Relaxed structures: WSTe

Sheets with different numbers of (0001) layers were taken from layered WSTe, stacked as in the bulk. Each sheet stands free in vacuum, and its atoms and in-plane lattice relaxed.

WSTe (P63mc), relaxed in PBE+D3(BJ) (VASP):
{"group": "P6_3mc", "cell": {"a": 3.319, "c": 12.836}, "sites": [["S", "2b", "1/3", "2/3", 0.6228], ["Te", "2b", "1/3", "2/3", 0.8888], ["W", "2b", "1/3", "2/3", 0.2385]]}

A sheet of WSTe (P63mc), 1 layer, relaxed in PBE+D3(BJ) (VASP):
3
Lattice="3.3289 0 0 -1.6645 2.8829 0 0 0 16.4145" pbc="T T F"
S 1.664 0.961 6.501
W 0 1.922 7.989
Te 1.664 0.961 9.909

A sheet of WSTe (P63mc), 2 layers, relaxed in PBE+D3(BJ) (VASP):
6
Lattice="3.3238 0 0 -1.6619 2.8785 0 0 0 22.8314" pbc="T T F"
S 1.662 0.96 6.467
W 0 1.919 7.957
Te 1.662 0.96 9.88
S 0 1.919 12.949
W 1.662 0.96 14.439
Te 0 1.919 16.359

A sheet of WSTe (P63mc), 3 layers, relaxed in PBE+D3(BJ) (VASP):
9
Lattice="3.3234 0 0 -1.6617 2.8782 0 0 0 29.2483" pbc="T T F"
S 1.662 0.959 6.453
W 0 1.919 7.936
Te 1.662 0.959 9.862
S 0 1.919 12.916
W 1.662 0.959 14.402
Te 0 1.919 16.325
S 1.662 0.959 19.385
W 0 1.919 20.873
Te 1.662 0.959 22.798
